Relaxed structures: ZnGeO3

In ZnGeO3, one Zn atom in 8 was replaced by B, Mg or Ga. All runs used one cell of 40 atoms, in which the atoms and the lattice relaxed.

B substituting for Zn in ZnGeO3 (R-3), 1 in 8, relaxed in PBE (VASP):
{"group": "R3", "cell": {"a": 10.085, "c": 14.337}, "sites": [["B", "3a", 0, 0, 0.4261], ["Ge", "3a", 0, 0, 0.156], ["Ge", "3a", 0, 0, 0.8422], ["Ge", "9b", 0.0013, 0.499, 0.159], ["Ge", "9b", 0.003, 0.4934, 0.8429], ["O", "9b", 0.0013, 0.6878, 0.567], ["O", "9b", 0.0056, 0.1578, 0.2333], ["O", "9b", 0.0083, 0.1924, 0.5798], ["O", "9b", 0.0231, 0.3519, 0.0895], ["O", "9b", 0.031, 0.8439, 0.083], ["O", "9b", 0.1411, 0.1397, 0.4283], ["O", "9b", 0.1637, 0.1468, 0.7558], ["O", "9b", 0.174, 0.0232, 0.9078], ["Zn", "3a", 0, 0, 0.6354], ["Zn", "9b", 0.1644, 0.3338, 0.7046], ["Zn", "9b", 0.1663, 0.8326, 0.9624]]}

Mg substituting for Zn in ZnGeO3 (R-3), 1 in 8, relaxed in PBE (VASP):
{"group": "R3", "cell": {"a": 10.081, "c": 14.064}, "sites": [["Ge", "3a", 0, 0, 0.1547], ["Ge", "3a", 0, 0, 0.8433], ["Ge", "9b", 0.0011, 0.5012, 0.1561], ["Ge", "9b", 0.1668, 0.8328, 0.1772], ["Mg", "3a", 0, 0, 0.3596], ["O", "9b", 0.0074, 0.6881, 0.5767], ["O", "9b", 0.0078, 0.1896, 0.5775], ["O", "9b", 0.015, 0.1582, 0.2442], ["O", "9b", 0.0218, 0.8472, 0.0905], ["O", "9b", 0.0221, 0.3473, 0.0909], ["O", "9b", 0.1555, 0.6746, 0.0917], ["O", "9b", 0.1595, 0.1448, 0.757], ["O", "9b", 0.1744, 0.0224, 0.9095], ["Zn", "3a", 0, 0, 0.6305], ["Zn", "9b", 0.001, 0.5002, 0.3681], ["Zn", "9b", 0.0014, 0.5002, 0.6313]]}
